Relaxed structures: TiNbF6

In TiNbF6, every Ti atom was replaced by Zr or Hf. Each began in the structure of TiNbF6, and the atoms and the lattice relaxed within its symmetry.

TiNbF6 (Fm-3m), spin-polarized, relaxed in PBEsol (VASP) (doubtful):
{"group": "Fm-3m", "cell": {"a": 7.975}, "sites": [["F", "24e", 0, 0, 0.2469], ["Nb", "4b", 0, 0, 0.5], ["Ti", "4a", 0, 0, 0]]}

TiNbF6 (Fm-3m), spin-polarized, relaxed in MS0 (VASP) (doubtful):
{"group": "Fm-3m", "cell": {"a": 8.067}, "sites": [["F", "24e", 0, 0, 0.2454], ["Nb", "4b", 0, 0, 0.5], ["Ti", "4a", 0, 0, 0]]}

ZrNbF6 (Fm-3m), relaxed in MS0 (VASP):
{"group": "Fm-3m", "cell": {"a": 8.308}, "sites": [["F", "24e", 0, 0, 0.2484], ["Nb", "4b", 0, 0, 0.5], ["Zr", "4a", 0, 0, 0]]}

HfNbF6 (Fm-3m), relaxed in PBEsol (VASP):
{"group": "Fm-3m", "cell": {"a": 8.233}, "sites": [["F", "24e", 0, 0, 0.245], ["Hf", "4a", 0, 0, 0], ["Nb", "4b", 0, 0, 0.5]]}

HfNbF6 (Fm-3m), relaxed in MS0 (VASP):
{"group": "Fm-3m", "cell": {"a": 8.271}, "sites": [["F", "24e", 0, 0, 0.243], ["Hf", "4a", 0, 0, 0], ["Nb", "4b", 0, 0, 0.5]]}

ZrNbF6 (Fm-3m), held on the lattice of TiNbF6, relaxed in PBEsol (VASP):
{"group": "Fm-3m", "cell": {"a": 7.98}, "sites": [["F", "24e", 0, 0, 0.2506], ["Nb", "4b", 0, 0, 0.5], ["Zr", "4a", 0, 0, 0]]}

ZrNbF6 (Fm-3m), held on the lattice of TiNbF6, relaxed in MS0 (VASP):
{"group": "Fm-3m", "cell": {"a": 8.064}, "sites": [["F", "24e", 0, 0, 0.2497], ["Nb", "4b", 0, 0, 0.5], ["Zr", "4a", 0, 0, 0]]}
